Monoclinic Pd2BiAsBr2 from first principles

Pd2BiAsBr2 was derived from PdPBr (P212121; itself made from PdSe2 by substitution) by replacing 50% of the P by As in an ordered pattern, then replacing P by Bi.

How was it computed?
The geometry is from PBE (VASP, 450 eV cutoff) under symmetry constraints.

Computing times, on virtual CPUs of a shared server
Method | k-points | One run
PBE (VASP) | 4×4×4 | 2.9 min on 2 CPUs
One run is the wall time to compute the 12-atom cell from scratch, at fixed geometry with those k-points, plus any analysis of its bands, orbitals and charges, which differs between methods.

An atom moved by 0.9 Å as the cell relaxed, so its bonds may not be those that it was built with. The formation energy's elemental references include the Br2 molecule.

What does the calculation predict?
Property | PBE
Formation energy (eV/atom) | −0.232
Volume per atom (Å³) | 25.79

It has no band gap in PBE. The machine-learned potential PET-OMAD-S has no result, as it relaxes the crystal to another structure.

Where are the atoms?
The crystal is monoclinic (P21). Its primitive cell in POSCAR format:
Pd2BiAsBr2
1.0
0.0778 0 -6.2053
0 6.93 0
7.1991 0 -0.0887
Bi As Br Pd
2 2 4 4
Direct
0.645 0.1272 0.092
0.355 0.6272 0.408
0.1305 0.3737 0.9117
0.8695 0.8737 0.5883
0.1449 0.0856 0.3929
0.6342 0.3754 0.5939
0.8551 0.5856 0.1071
0.3658 0.8754 0.9061
0.5379 0.9817 0.4585
0.0106 0.5564 0.6362
0.4621 0.4817 0.0415
0.9894 0.0564 0.8638